Relaxed structures: Au3Zn13

One point defect at a time was put into Au3Zn13: Zn vacancy (site 3 of 7); Au-on-Zn antisite (site 4 of 7); Zn-on-Au antisite (next to 1 Au and 11 Zn). The perfect cell has 32 atoms. Its lattice was held, and the atoms relaxed.

Au3Zn13 (Amm2), relaxed in r2SCAN+SOC:
{"group": "Amm2", "cell": {"a": 7.753, "b": 7.737, "c": 7.859}, "sites": [["Au", "2a", 0, 0, 0.996], ["Au", "4c", 0.2573, 0, 0.7174], ["Zn", "2a", 0, 0, 0.474], ["Zn", "2b", 0.5, 0, 0.4676], ["Zn", "2b", 0.5, 0, 0.9775], ["Zn", "4c", 0.2517, 0, 0.2295], ["Zn", "4d", 0, 0.2461, 0.7349], ["Zn", "4e", 0.5, 0.2432, 0.222], ["Zn", "8f", 0.2522, 0.2491, 0.9727]]}

A neutral Zn vacancy (site 3 of 7) in Au3Zn13 (Amm2), 32-atom cell, relaxed in r2SCAN:
{"group": "Pmm2", "cell": {"a": 7.753, "b": 7.756, "c": 7.871}, "sites": [["Au", "1a", 0, 0, 0.0066], ["Au", "1c", 0.5, 0, 0.4947], ["Au", "2g", 0, 0.2564, 0.7183], ["Au", "2h", 0.5, 0.2584, 0.2159], ["Zn", "1a", 0, 0, 0.4757], ["Zn", "1b", 0, 0.5, 0.9773], ["Zn", "1c", 0.5, 0, 0.9733], ["Zn", "1d", 0.5, 0.5, 0.476], ["Zn", "1d", 0.5, 0.5, 0.9637], ["Zn", "2e", 0.2456, 0, 0.7342], ["Zn", "2e", 0.2573, 0, 0.2359], ["Zn", "2f", 0.2422, 0.5, 0.225], ["Zn", "2f", 0.2491, 0.5, 0.717], ["Zn", "2g", 0, 0.2603, 0.235], ["Zn", "2h", 0.5, 0.2522, 0.7271], ["Zn", "4i", 0.2448, 0.2588, 0.4728], ["Zn", "4i", 0.2497, 0.2513, 0.9708]]}

A neutral Zn vacancy (site 3 of 7) in Au3Zn13 (Amm2), 32-atom cell, relaxed in PBEsol:
{"group": "Pmm2", "cell": {"a": 7.717, "b": 7.721, "c": 7.825}, "sites": [["Au", "1a", 0, 0, 0.0039], ["Au", "1c", 0.5, 0, 0.4932], ["Au", "2g", 0, 0.2562, 0.719], ["Au", "2h", 0.5, 0.2584, 0.217], ["Zn", "1a", 0, 0, 0.4757], ["Zn", "1b", 0, 0.5, 0.9771], ["Zn", "1c", 0.5, 0, 0.9736], ["Zn", "1d", 0.5, 0.5, 0.476], ["Zn", "1d", 0.5, 0.5, 0.9642], ["Zn", "2e", 0.2459, 0, 0.7337], ["Zn", "2e", 0.2567, 0, 0.235], ["Zn", "2f", 0.2419, 0.5, 0.2253], ["Zn", "2f", 0.2487, 0.5, 0.7163], ["Zn", "2g", 0, 0.2598, 0.2351], ["Zn", "2h", 0.5, 0.2522, 0.7272], ["Zn", "4i", 0.2449, 0.2585, 0.4731], ["Zn", "4i", 0.2498, 0.2513, 0.9714]]}

A neutral Au-on-Zn antisite (site 4 of 7) in Au3Zn13 (Amm2), 32-atom cell, relaxed in r2SCAN:
32
Lattice="0 -7.753 0 7.7556 0 0 0 0 7.8715" pbc="T T T"
Zn 3.919 -5.835 1.749
Au 2.006 -3.877 1.711
Au 5.79 -3.877 1.694
Zn 3.919 -1.918 1.749
Zn 0.006 -5.787 1.83
Zn 0.006 -1.966 1.83
Zn 5.804 0 1.81
Au 2.001 0 1.863
Zn 5.811 -5.801 3.712
Zn 5.811 -1.952 3.712
Zn 3.911 0 3.713
Zn 7.737 0 3.748
Zn 1.969 -5.77 3.762
Zn 3.898 -3.877 3.758
Zn 1.969 -1.983 3.762
Au 0.007 -3.877 3.901
Au 5.741 0 5.628
Zn 3.871 -5.754 5.69
Zn 5.795 -3.877 5.729
Zn 3.871 -1.999 5.69
Au 1.985 0 5.656
Zn 7.743 -5.837 5.773
Zn 1.948 -3.877 5.763
Zn 7.743 -1.916 5.773
Zn 5.772 -5.803 7.638
Zn 3.864 -3.877 7.612
Zn 5.772 -1.95 7.638
Zn 1.932 -5.83 7.661
Zn 0.003 -3.877 7.66
Zn 1.932 -1.923 7.661
Zn 3.886 0 7.684
Au 7.669 0 7.783

A neutral Au-on-Zn antisite (site 4 of 7) in Au3Zn13 (Amm2), 32-atom cell, relaxed in PBEsol:
32
Lattice="0 -7.7174 0 7.7206 0 0 0 0 7.8249" pbc="T T T"
Zn 3.9 -5.808 1.74
Au 1.993 -3.859 1.708
Au 5.761 -3.859 1.691
Zn 3.9 -1.909 1.74
Zn 0.004 -5.764 1.814
Zn 0.004 -1.954 1.814
Au 1.988 0 1.847
Zn 5.781 0 1.797
Zn 5.784 -5.777 3.693
Zn 1.959 -5.746 3.74
Zn 3.879 -3.859 3.736
Zn 1.959 -1.971 3.74
Zn 5.784 -1.94 3.693
Zn 3.893 0 3.692
Zn 7.704 0 3.726
Au 0.004 -3.859 3.864
Au 1.978 0 5.626
Au 5.717 0 5.601
Zn 7.71 -5.808 5.733
Zn 3.853 -5.728 5.658
Zn 1.936 -3.859 5.728
Zn 5.771 -3.859 5.696
Zn 3.853 -1.99 5.658
Zn 7.71 -1.91 5.733
Zn 1.924 -5.802 7.617
Zn 5.75 -5.777 7.597
Zn 0.002 -3.859 7.616
Zn 3.846 -3.859 7.572
Zn 1.924 -1.916 7.617
Zn 5.75 -1.94 7.597
Zn 3.87 0 7.64
Au 7.644 0 7.724

A neutral Zn-on-Au antisite (next to 1 Au and 11 Zn) in Au3Zn13 (Amm2), 32-atom cell, relaxed in r2SCAN:
32
Lattice="0 -7.753 0 7.7556 0 0 0 0 7.8715" pbc="T T T"
Au 2.001 -3.877 1.722
Au 5.758 -3.877 1.708
Zn 3.884 -5.876 1.754
Zn 0.006 -5.797 1.837
Zn 0.006 -1.956 1.837
Zn 3.884 -1.877 1.754
Zn 1.952 0 1.827
Zn 5.825 0 1.79
Zn 5.794 -5.814 3.714
Zn 5.794 -1.939 3.714
Zn 0.01 0 3.741
Zn 3.851 0 3.699
Zn 1.946 -5.834 3.757
Zn 3.87 -3.877 3.769
Zn 1.946 -1.919 3.757
Au 7.749 -3.877 3.894
Au 5.748 0 5.642
Zn 3.847 -5.786 5.688
Zn 1.953 -3.877 5.738
Zn 5.788 -3.877 5.744
Zn 3.847 -1.967 5.688
Zn 1.947 0 5.683
Zn 0.001 -5.836 5.769
Zn 0.001 -1.917 5.769
Zn 3.889 -3.877 7.614
Zn 1.978 -5.813 7.655
Zn 5.816 -5.829 7.65
Zn 7.754 -3.877 7.659
Zn 1.978 -1.94 7.655
Zn 5.816 -1.924 7.65
Zn 3.872 0 7.692
Au 0.072 0 7.773

A neutral Zn-on-Au antisite (next to 1 Au and 11 Zn) in Au3Zn13 (Amm2), 32-atom cell, relaxed in PBEsol:
32
Lattice="0 -7.7174 0 7.7206 0 0 0 0 7.8249" pbc="T T T"
Zn 3.866 -5.847 1.745
Au 1.991 -3.859 1.718
Au 5.734 -3.859 1.708
Zn 3.866 -1.87 1.745
Zn 0.006 -5.77 1.818
Zn 0.006 -1.947 1.818
Zn 1.94 0 1.812
Zn 5.801 0 1.78
Zn 1.936 -5.806 3.734
Zn 5.771 -5.788 3.696
Zn 3.854 -3.859 3.748
Zn 1.936 -1.911 3.734
Zn 5.771 -1.929 3.696
Zn 0.008 0 3.717
Zn 3.835 0 3.68
Au 7.715 -3.859 3.857
Zn 1.937 0 5.649
Au 5.723 0 5.615
Zn 3.83 -5.76 5.656
Zn 7.72 -5.807 5.728
Zn 1.941 -3.859 5.705
Zn 5.766 -3.859 5.71
Zn 3.83 -1.957 5.656
Zn 7.72 -1.91 5.728
Zn 1.967 -5.785 7.612
Zn 5.792 -5.801 7.609
Zn 3.872 -3.859 7.575
Zn 7.719 -3.859 7.617
Zn 1.967 -1.933 7.612
Zn 5.792 -1.917 7.609
Zn 3.854 0 7.646
Au 0.067 0 7.714

A neutral Zn-on-Au antisite (next to 1 Au and 11 Zn) in Au3Zn13 (Amm2), 32-atom cell, relaxed in r2SCAN+SOC:
32
Lattice="0 -7.7373 0 7.7531 0 0 0 0 7.8588" pbc="T T T"
Au 1.997 -3.869 1.721
Au 5.759 -3.869 1.709
Zn 3.882 -5.86 1.752
Zn 0.006 -5.783 1.831
Zn 0.006 -1.955 1.831
Zn 3.882 -1.877 1.752
Zn 1.949 0 1.821
Zn 5.825 0 1.786
Zn 1.944 -5.82 3.749
Zn 5.795 -5.802 3.71
Zn 1.944 -1.918 3.749
Zn 5.795 -1.936 3.71
Zn 0.008 0 3.736
Zn 3.851 0 3.695
Zn 3.869 -3.869 3.758
Au 7.747 -3.869 3.885
Au 5.746 0 5.634
Zn 3.847 -5.775 5.679
Zn 1.95 -3.869 5.727
Zn 5.789 -3.869 5.733
Zn 3.847 -1.962 5.679
Zn 1.945 0 5.675
Zn 7.751 -5.824 5.758
Zn 7.751 -1.914 5.758
Zn 1.975 -5.8 7.645
Zn 5.816 -5.817 7.639
Zn 3.888 -3.869 7.609
Zn 1.975 -1.937 7.645
Zn 5.816 -1.92 7.639
Zn 7.751 -3.869 7.651
Zn 3.873 0 7.678
Au 0.07 0 7.757
